Monoclinic Eu2Zn2As3 from first principles

The starting structure is Materials Project mp-1104456.

Method
VASP relaxed the atoms and the lattice in PBE+U, with PBE PAW potentials (Zn, As, Eu), a 520 eV cutoff, Gaussian smearing of 0.1 eV, U = 6 eV on Eu f and 6×6×6 k-points along the computed cell's own vectors. The spins are collinear and spin–orbit coupling is left out, so no moment has an orbital part. An atom's moment is the part within a sphere round it, so the atoms' moments needn't add up to the cell's. In a test, a search of spin orders like the one below ended with antiparallel spins for three in four known antiferromagnets, and with parallel ones for seven in eight ferromagnets.

Computing times, on virtual CPUs of a shared Intel Xeon server
Method | k-points | Work | Runs | Total CPU time
PBE+U (VASP) | 6×6×6 | 1 cell of 14 atoms, relaxed | 9 | 100 h
A total includes any relaxation, mostly from another method's geometry, and further runs for band edges, spin states, other properties or references, whose cells and meshes can differ.

The PBE+U formation energy is against the pure elements, each relaxed by the same method, and has no fitted corrections. In a test on known compounds, such values lay typically 0.05 eV per atom from measured enthalpies, and over 0.18 in one case of ten. It doesn't show whether the crystal is stable against other compounds.

Structure
The crystal is monoclinic (C2/m). Its 14-atom cell in POSCAR format:
Eu2Zn2As3
1.0
0 -4.2999 0
-8.0844 2.15 -0.0057
-0.9446 2.15 -9.6283
Zn As Eu
4 6 4
Direct
0.9589 0.2304 0.6875
0.0411 0.7696 0.3125
0.5895 0.5269 0.6522
0.4105 0.4731 0.3478
0.9213 0.968 0.8745
0.0787 0.032 0.1255
0.8469 0.4931 0.2007
0.1531 0.5069 0.7993
0.6118 0.765 0.4585
0.3882 0.235 0.5415
0.734 0.1311 0.3369
0.266 0.8689 0.6631
0.6045 0.2617 0.9472
0.3955 0.7383 0.0528

Spin moments in μB, in the same order of atoms:
PBE+U: −0.01 −0.01 −0.01 −0.01 −0.04 −0.04 −0.03 −0.03 −0.03 −0.03 6.72 6.72 6.73 6.73

Results
Property | Method and value
Net spin moment of the 14-atom cell | PBE+U gives 27.98 μB
Formation energy | PBE+U gives −0.800 eV/atom
Volume | PBE+U gives 23.91 Å³ per atom

In PBE+U the state given has parallel spins, and no gap or one of under 0.1 eV. Its spins started with sizes of 7 μB on Eu. The crystal was first relaxed from a start with parallel spins, and two other patterns of signs were then tried at that geometry. The first state is the one given. The nearest other had antiparallel spins that cancel, and lay within 1 meV per atom of Eu of it, above or below. So small a difference leaves the true order open. The relaxation kept the symmetry of the atoms and their starting spins. Any distortions of under 0.02 Å were then averaged out.